Relaxed structures: Ru2Si3

The amount of Co in Ru2Si3 was varied, by putting it in place of one Ru atom (6-fold site) in cells of 40 and 20 atoms. In each cell the atoms and the lattice relaxed.

Co substituting for Ru (6-fold site) in Ru2Si3 (P-4c2), 6.25% Co, relaxed in PBEsol (VASP):
{"group": "I222", "cell": {"a": 7.818, "b": 7.847, "c": 17.614}, "sites": [["Co", "2d", 0, 0.5, 0], ["Ru", "2b", 0, 0.5, 0.5], ["Ru", "4i", 0, 0, 0.1247], ["Ru", "4i", 0, 0, 0.3761], ["Ru", "4j", 0, 0.5, 0.2517], ["Ru", "8k", 0.2463, 0.2547, 0.9399], ["Ru", "8k", 0.2482, 0.2519, 0.1891], ["Si", "4g", 0, 0.1672, 0], ["Si", "4h", 0, 0.1687, 0.5], ["Si", "8k", 0.0746, 0.2809, 0.8284], ["Si", "8k", 0.0763, 0.278, 0.3294], ["Si", "8k", 0.1692, 0.001, 0.2501], ["Si", "8k", 0.2152, 0.4253, 0.0763], ["Si", "8k", 0.2177, 0.4257, 0.5808]]}

Co substituting for Ru (6-fold site) in Ru2Si3 (P-4c2), 12.5% Co, relaxed in PBEsol (VASP):
{"group": "C222", "cell": {"a": 7.785, "b": 7.844, "c": 8.776}, "sites": [["Co", "2c", 0, 0.5, 0.5], ["Ru", "2b", 0, 0.5, 0], ["Ru", "4i", 0, 0, 0.2521], ["Ru", "4k", 0.25, 0.25, 0.3809], ["Ru", "4k", 0.25, 0.25, 0.8778], ["Si", "4e", 0.1688, 0, 0], ["Si", "4h", 0, 0.1668, 0.5], ["Si", "8l", 0.0761, 0.2782, 0.1568], ["Si", "8l", 0.2135, 0.4263, 0.655]]}
